Relaxed structures: MnFe4

Films of MnFe4 with (0001) faces were cut to different thicknesses. Each has the bulk's composition, and bare surfaces. Indices refer to the conventional cell of the ordered crystal (R-3m). On the cubic axes of the simpler crystal in which Mn and Fe aren't told apart, (0001) is of the type {111}. The in-plane lattice was held at the bulk's, and all atoms relaxed.

MnFe4 (R-3m), spin-polarized, relaxed in r2SCAN (doubtful):
{"group": "R-3m", "cell": {"a": 4.129, "c": 12.58}, "sites": [["Fe", "6c", 0, 0, 0.0962], ["Fe", "6c", 0, 0, 0.2953], ["Mn", "3b", 0, 0, 0.5]]}

The (0001) surface of MnFe4 (R-3m), 4.0 Å film, spin-polarized, relaxed in PBEsol:
5
Lattice="3.931 0 0 -1.9655 3.4043 0 0 0 16.2195" pbc="T T F"
Fe 1.965 1.135 6.602
Fe 0 0 7.379
Mn 0 2.27 8.11
Fe 1.965 1.135 8.841
Fe 0 0 9.618

The (0001) surface of MnFe4 (R-3m), 4.0 Å film, spin-polarized, relaxed in r2SCAN (doubtful):
5
Lattice="4.023 0 0 -2.0115 3.484 0 0 0 16.2195" pbc="T T F"
Fe 2.012 1.161 6.568
Fe 0 0 7.328
Mn 0 2.323 8.11
Fe 2.012 1.161 8.892
Fe 0 0 9.652

The (0001) surface of MnFe4 (R-3m), 8.0 Å film, spin-polarized, relaxed in PBEsol:
10
Lattice="3.931 0 0 -1.9655 3.4043 0 0 0 20.2378" pbc="T T F"
Fe 1.965 1.135 6.649
Fe 0 0 7.411
Mn 0 2.27 7.987
Fe 1.965 1.135 8.947
Fe 0 0 9.729
Fe 0 2.27 10.508
Fe 1.965 1.135 11.29
Mn 0 0 12.251
Fe 0 2.27 12.827
Fe 1.965 1.135 13.589

The (0001) surface of MnFe4 (R-3m), 8.0 Å film, spin-polarized, relaxed in r2SCAN (doubtful):
10
Lattice="4.023 0 0 -2.0115 3.484 0 0 0 20.2378" pbc="T T F"
Fe 2.012 1.161 6.482
Fe 0 0 7.227
Mn 0 2.323 7.916
Fe 2.012 1.161 8.883
Fe 0 0 9.697
Fe 0 2.323 10.54
Fe 2.012 1.161 11.354
Mn 0 0 12.322
Fe 0 2.323 13.011
Fe 2.012 1.161 13.756

The (0001) surface of MnFe4 (R-3m), 12.1 Å film, spin-polarized, relaxed in PBEsol:
15
Lattice="3.931 0 0 -1.9655 3.4043 0 0 0 24.256" pbc="T T F"
Fe 1.965 1.135 6.654
Fe 0 0 7.413
Mn 0 2.27 8.013
Fe 1.965 1.135 8.946
Fe 0 0 9.742
Fe 0 2.27 10.52
Fe 1.965 1.135 11.334
Mn 0 0 12.128
Fe 0 2.27 12.922
Fe 1.965 1.135 13.736
Fe 0 0 14.514
Fe 0 2.27 15.31
Mn 1.965 1.135 16.243
Fe 0 0 16.843
Fe 0 2.27 17.602

The (0001) surface of MnFe4 (R-3m), 12.1 Å film, spin-polarized, relaxed in r2SCAN (doubtful):
15
Lattice="4.023 0 0 -2.0115 3.484 0 0 0 24.256" pbc="T T F"
Fe 2.012 1.161 6.371
Fe 0 0 7.108
Mn 0 2.323 7.81
Fe 2.012 1.161 8.783
Fe 0 0 9.562
Fe 0 2.323 10.462
Fe 2.012 1.161 11.246
Mn 0 0 12.128
Fe 0 2.323 13.01
Fe 2.012 1.161 13.794
Fe 0 0 14.694
Fe 0 2.323 15.473
Mn 2.012 1.161 16.446
Fe 0 0 17.148
Fe 0 2.323 17.885
